Relaxed structures: Al3GaO6

In Al3GaO6, one Al atom in 12 (site 3 of 3) was replaced by Sc, Zn or Mo. All runs used one cell of 40 atoms, in which the atoms and the lattice relaxed.

Sc substituting for Al (site 3 of 3) in Al3GaO6 (R3), 1 in 12, relaxed in PBEsol (VASP):
{"group": "R3", "cell": {"a": 9.731, "c": 13.236}, "sites": [["Al", "3a", 0, 0, 0.3484], ["Al", "3a", 0, 0, 0.6466], ["Al", "9b", 0.0003, 0.4998, 0.854], ["Al", "9b", 0.0016, 0.4998, 0.3491], ["Al", "9b", 0.1686, 0.3376, 0.983], ["Ga", "3a", 0, 0, 0.1418], ["Ga", "9b", 0.004, 0.5028, 0.1413], ["O", "9b", 0.0034, 0.847, 0.7445], ["O", "9b", 0.0039, 0.1561, 0.2533], ["O", "9b", 0.0062, 0.3528, 0.752], ["O", "9b", 0.0092, 0.1762, 0.5851], ["O", "9b", 0.0115, 0.6773, 0.584], ["O", "9b", 0.0135, 0.8267, 0.0824], ["O", "9b", 0.1546, 0.4754, 0.5898], ["O", "9b", 0.1757, 0.6888, 0.0827], ["Sc", "3a", 0, 0, 0.8594]]}

Zn substituting for Al (site 3 of 3) in Al3GaO6 (R3), 1 in 12, spin-polarized, relaxed in PBEsol (VASP):
{"group": "R3", "cell": {"a": 9.705, "c": 13.186}, "sites": [["Al", "3a", 0, 0, 0.3494], ["Al", "3a", 0, 0, 0.6502], ["Al", "9b", 0.1658, 0.3338, 0.6825], ["Al", "9b", 0.1665, 0.3337, 0.1869], ["Al", "9b", 0.1679, 0.8316, 0.9821], ["Ga", "3a", 0, 0, 0.142], ["Ga", "9b", 0.1666, 0.8331, 0.4754], ["O", "9b", 0.0003, 0.6562, 0.2514], ["O", "9b", 0.0035, 0.1561, 0.2532], ["O", "9b", 0.0042, 0.8474, 0.7444], ["O", "9b", 0.0067, 0.3536, 0.7513], ["O", "9b", 0.0093, 0.1772, 0.5858], ["O", "9b", 0.0137, 0.827, 0.0823], ["O", "9b", 0.1568, 0.4771, 0.5877], ["O", "9b", 0.1743, 0.6875, 0.0832], ["Zn", "3a", 0, 0, 0.8601]]}

Mo substituting for Al (site 3 of 3) in Al3GaO6 (R3), 1 in 12, spin-polarized, relaxed in PBEsol (VASP):
{"group": "R3", "cell": {"a": 9.742, "c": 13.243}, "sites": [["Al", "3a", 0, 0, 0.348], ["Al", "3a", 0, 0, 0.6443], ["Al", "9b", 0.0012, 0.5001, 0.854], ["Al", "9b", 0.1658, 0.3337, 0.6829], ["Al", "9b", 0.1684, 0.8312, 0.9829], ["Ga", "3a", 0, 0, 0.1408], ["Ga", "9b", 0.0057, 0.5033, 0.1426], ["Mo", "3a", 0, 0, 0.8521], ["O", "9b", 0.0028, 0.8444, 0.744], ["O", "9b", 0.0035, 0.1558, 0.2533], ["O", "9b", 0.0061, 0.3523, 0.7524], ["O", "9b", 0.0088, 0.1761, 0.5853], ["O", "9b", 0.0112, 0.6778, 0.5845], ["O", "9b", 0.0141, 0.8267, 0.0828], ["O", "9b", 0.1545, 0.4749, 0.5908], ["O", "9b", 0.1761, 0.6891, 0.0828]]}
